Relaxed structures: MgPtSb

In MgPtSb, a fraction x of the Pt atoms was replaced by Ag. Every composition used one cell of 12 atoms with 4 of these sites, and the atoms and the lattice relaxed.

MgPtSb (F-43m), relaxed in r2SCAN-L (VASP):
{"group": "F-43m", "cell": {"a": 6.315}, "sites": [["Mg", "4a", 0, 0, 0], ["Pt", "4d", 0.25, 0.25, 0.75], ["Sb", "4b", 0, 0, 0.5]]}

Mg4AgPt3Sb4 (P-43m), relaxed in PBEsol (VASP):
{"group": "P-43m", "cell": {"a": 6.322}, "sites": [["Ag", "1b", 0.5, 0.5, 0.5], ["Mg", "4e", 0.2445, 0.2445, 0.7555], ["Pt", "3d", 0, 0, 0.5], ["Sb", "4e", 0.2456, 0.2456, 0.2456]]}

Mg4AgPt3Sb4 (P-43m), relaxed in LAK (VASP):
{"group": "P-43m", "cell": {"a": 6.413}, "sites": [["Ag", "1b", 0.5, 0.5, 0.5], ["Mg", "4e", 0.2405, 0.2405, 0.7595], ["Pt", "3d", 0, 0, 0.5], ["Sb", "4e", 0.2448, 0.2448, 0.2448]]}

Mg4AgPt3Sb4 (P-43m), relaxed in r2SCAN-L (VASP):
{"group": "P-43m", "cell": {"a": 6.363}, "sites": [["Ag", "1b", 0.5, 0.5, 0.5], ["Mg", "4e", 0.2425, 0.2425, 0.7575], ["Pt", "3d", 0, 0, 0.5], ["Sb", "4e", 0.2461, 0.2461, 0.2461]]}

Mg2AgPtSb2 (P-4m2), relaxed in r2SCAN (VASP):
{"group": "P-4m2", "cell": {"a": 4.496, "c": 6.468}, "sites": [["Ag", "1b", 0.5, 0.5, 0], ["Mg", "2g", 0, 0.5, 0.2669], ["Pt", "1d", 0, 0, 0.5], ["Sb", "2g", 0, 0.5, 0.7431]]}

Mg2AgPtSb2 (P-4m2), relaxed in PBEsol (VASP):
{"group": "P-4m2", "cell": {"a": 4.482, "c": 6.433}, "sites": [["Ag", "1b", 0.5, 0.5, 0], ["Mg", "2g", 0, 0.5, 0.264], ["Pt", "1d", 0, 0, 0.5], ["Sb", "2g", 0, 0.5, 0.7429]]}

Mg2AgPtSb2 (P-4m2), relaxed in LDA (GPAW):
{"group": "P-4m2", "cell": {"a": 4.439, "c": 6.347}, "sites": [["Ag", "1b", 0.5, 0.5, 0], ["Mg", "2g", 0, 0.5, 0.2626], ["Pt", "1d", 0, 0, 0.5], ["Sb", "2g", 0, 0.5, 0.7437]]}

Mg2AgPtSb2 (P-4m2), relaxed in LAK (VASP):
{"group": "P-4m2", "cell": {"a": 4.544, "c": 6.629}, "sites": [["Ag", "1b", 0.5, 0.5, 0], ["Mg", "2g", 0, 0.5, 0.2746], ["Pt", "1d", 0, 0, 0.5], ["Sb", "2g", 0, 0.5, 0.7405]]}

Mg2AgPtSb2 (P-4m2), relaxed in r2SCAN-L (VASP):
{"group": "P-4m2", "cell": {"a": 4.508, "c": 6.515}, "sites": [["Ag", "1b", 0.5, 0.5, 0], ["Mg", "2g", 0, 0.5, 0.27], ["Pt", "1d", 0, 0, 0.5], ["Sb", "2g", 0, 0.5, 0.7439]]}

Mg4Ag3PtSb4 (P-43m), relaxed in PBEsol (VASP):
{"group": "P-43m", "cell": {"a": 6.415}, "sites": [["Ag", "3d", 0, 0, 0.5], ["Mg", "4e", 0.2577, 0.2577, 0.7423], ["Pt", "1b", 0.5, 0.5, 0.5], ["Sb", "4e", 0.2527, 0.2527, 0.2527]]}

Mg4Ag3PtSb4 (P-43m), relaxed in LAK (VASP):
{"group": "P-43m", "cell": {"a": 6.558}, "sites": [["Ag", "3d", 0, 0, 0.5], ["Mg", "4e", 0.2623, 0.2623, 0.7377], ["Pt", "1b", 0.5, 0.5, 0.5], ["Sb", "4e", 0.2535, 0.2535, 0.2535]]}

Mg4Ag3PtSb4 (P-43m), relaxed in r2SCAN-L (VASP):
{"group": "P-43m", "cell": {"a": 6.469}, "sites": [["Ag", "3d", 0, 0, 0.5], ["Mg", "4e", 0.26, 0.26, 0.74], ["Pt", "1b", 0.5, 0.5, 0.5], ["Sb", "4e", 0.2522, 0.2522, 0.2522]]}

MgAgSb (F-43m), relaxed in r2SCAN (VASP):
{"group": "F-43m", "cell": {"a": 6.506}, "sites": [["Ag", "4d", 0.25, 0.25, 0.75], ["Mg", "4a", 0, 0, 0], ["Sb", "4b", 0, 0, 0.5]]}

MgAgSb (F-43m), relaxed in LAK (VASP):
{"group": "F-43m", "cell": {"a": 6.632}, "sites": [["Ag", "4d", 0.25, 0.25, 0.75], ["Mg", "4a", 0, 0, 0], ["Sb", "4b", 0, 0, 0.5]]}

MgAgSb (F-43m), relaxed in r2SCAN-L (VASP):
{"group": "F-43m", "cell": {"a": 6.529}, "sites": [["Ag", "4d", 0.25, 0.25, 0.75], ["Mg", "4a", 0, 0, 0], ["Sb", "4b", 0, 0, 0.5]]}
